Relaxed structures: Mn6GaGe

In Mn6GaGe, one Mn atom in 18 (site 2 of 2) was replaced by Cr, Fe or Ni. All runs used one cell of 24 atoms, in which the atoms and the lattice relaxed.

Mn6GaGe (P-6m2), spin-polarized, relaxed in PBEsol:
{"group": "P-6m2", "cell": {"a": 5.072, "c": 4.095}, "sites": [["Ga", "1a", 0, 0, 0], ["Ge", "1d", "1/3", "2/3", 0.5], ["Mn", "3j", 0.5073, 0.0147, 0], ["Mn", "3k", 0.344, 0.172, 0.5]]}

Cr substituting for Mn (site 2 of 2) in Mn6GaGe (P-6m2), 1 in 18, spin-polarized, relaxed in PBEsol (doubtful):
24
Lattice="2.3724 -4.4297 -4.1025 -5.0225 -0.1603 -4.1025 2.6491 4.5884 -4.1013" pbc="T T T"
Mn -0.115 -1.483 -10.252
Mn -1.142 -2.4 -8.207
Mn -2.445 -0.105 -8.192
Ga 0.04 -0.025 -8.204
Mn 2.593 0.044 -8.223
Mn -1.132 2.168 -8.216
Mn 1.507 2.187 -8.201
Ga -2.318 4.399 -8.186
Mn -1.414 -3.745 -6.15
Cr 0.922 -3.593 -6.154
Ge -2.609 -1.554 -6.154
Mn -0.114 -1.493 -6.157
Mn -1.414 0.811 -6.151
Mn 1.226 0.839 -6.156
Mn 3.613 0.977 -6.155
Ge 0.03 3.001 -6.157
Mn 2.503 3.129 -6.152
Ge 2.438 -1.369 -6.149
Mn 1.257 -2.272 -4.11
Mn -2.427 -0.113 -4.094
Ga 0.053 -0.034 -4.119
Mn -1.115 2.16 -4.083
Mn 1.51 2.187 -4.102
Mn 1.191 0.856 -2.051

Fe substituting for Mn (site 2 of 2) in Mn6GaGe (P-6m2), 1 in 18, spin-polarized, relaxed in PBEsol (doubtful):
24
Lattice="2.4873 -4.4178 -4.1073 -5.0696 -0.0548 -4.1073 2.5788 4.4667 -4.1031" pbc="T T T"
Mn -0.079 -1.514 -10.266
Mn -1.22 -2.282 -8.226
Mn -2.512 0.001 -8.232
Ga 0.035 -0.025 -8.212
Mn 2.562 0.072 -8.196
Mn -1.262 2.166 -8.192
Mn 1.361 2.19 -8.197
Mn -1.298 -3.656 -6.166
Fe 1.151 -3.648 -6.16
Ge -2.579 -1.494 -6.16
Mn -0.066 -1.523 -6.155
Ge 2.473 -1.451 -6.171
Mn -1.285 0.732 -6.153
Mn -3.766 0.762 -6.158
Mn 1.267 0.817 -6.158
Mn 3.789 0.794 -6.164
Mn 2.522 2.927 -6.158
Ge 0.001 2.994 -6.145
Mn 1.225 -2.252 -4.111
Ga -5.04 -0.07 -4.137
Mn -2.509 0.008 -4.103
Ga 0.027 -0.02 -4.076
Mn -1.273 2.155 -4.121
Mn 1.363 2.189 -4.105

Fe substituting for Mn (site 2 of 2) in Mn6GaGe (P-6m2), 1 in 18, spin-polarized, relaxed in r2SCAN (doubtful):
24
Lattice="2.4319 -4.6224 -4.2465 -5.2191 -0.2051 -4.2465 2.7907 4.8336 -4.2513" pbc="T T T"
Mn -0.184 -1.483 -10.616
Mn 1.182 0.914 -10.627
Mn -1.163 -2.537 -8.497
Mn -2.474 -0.186 -8.496
Ga 0.052 -0.025 -8.496
Mn 2.747 0.012 -8.51
Mn -1.071 2.243 -8.497
Mn 1.62 2.284 -8.495
Fe 0.944 -3.762 -6.371
Ge -2.725 -1.644 -6.371
Mn -0.195 -1.472 -6.365
Ge 2.509 -1.427 -6.375
Mn -1.501 0.86 -6.369
Mn 1.196 0.909 -6.376
Mn 3.729 1.083 -6.377
Ge 0.064 3.171 -6.37
Mn 1.367 -2.375 -4.257
Ga -5.176 -0.231 -4.249
Mn -2.478 -0.199 -4.237
Ga 0.045 -0.023 -4.246
Mn -1.064 2.246 -4.236
Mn 1.629 2.283 -4.25
Mn -0.199 -1.483 -2.127
Mn 1.186 0.916 -2.121

Ni substituting for Mn (site 2 of 2) in Mn6GaGe (P-6m2), 1 in 18, spin-polarized, relaxed in PBEsol (doubtful):
24
Lattice="2.5082 -4.4208 -4.0982 -5.0826 -0.0383 -4.0982 2.5727 4.456 -4.0961" pbc="T T T"
Mn -0.068 -1.511 -10.243
Mn -1.234 -2.261 -8.208
Mn -2.522 0.015 -8.225
Ga 0.027 -0.018 -8.195
Mn 2.551 0.074 -8.175
Mn -1.277 2.173 -8.165
Mn 1.339 2.195 -8.182
Mn -1.289 -3.634 -6.159
Ge 2.478 -1.471 -6.164
Mn 3.803 0.774 -6.154
Mn 2.539 2.89 -6.153
Ge -2.58 -1.484 -6.147
Mn -0.072 -1.527 -6.135
Mn -1.28 0.736 -6.137
Mn -3.743 0.773 -6.139
Mn 1.272 0.81 -6.147
Ge 0.003 3.006 -6.128
Mn 1.223 -2.237 -4.107
Mn -2.534 0.02 -4.088
Ga 0.018 -0.009 -4.061
Mn -1.299 2.17 -4.117
Mn 1.351 2.19 -4.097
Ni -1.251 0.722 -2.049
Ga 0.017 -0.012 -0.037

Ni substituting for Mn (site 2 of 2) in Mn6GaGe (P-6m2), 1 in 18, spin-polarized, relaxed in r2SCAN (doubtful):
24
Lattice="2.371 -4.665 -4.2289 -5.2256 -0.2791 -4.2289 2.8518 4.9395 -4.2258" pbc="T T T"
Mn -0.195 -1.512 -10.556
Mn 1.173 0.939 -10.571
Mn -1.201 -2.599 -8.458
Ga 0.039 -0.026 -8.456
Mn 2.757 0.022 -8.487
Mn -1.039 2.264 -8.469
Mn 1.646 2.334 -8.453
Mn -2.484 -0.238 -8.442
Ga -2.317 4.619 -8.439
Mn 1.208 0.918 -6.356
Mn 3.726 1.151 -6.351
Ni 0.847 -3.786 -6.343
Ge -2.751 -1.709 -6.343
Mn -0.231 -1.492 -6.34
Ge 2.528 -1.373 -6.349
Mn -1.509 0.856 -6.331
Ge 0.079 3.156 -6.334
Mn 1.364 -2.402 -4.244
Mn -2.464 -0.261 -4.212
Ga 0.063 -0.03 -4.244
Mn -1.015 2.26 -4.196
Mn 1.659 2.334 -4.227
Mn -0.242 -1.5 -2.127
Mn 1.177 0.959 -2.101
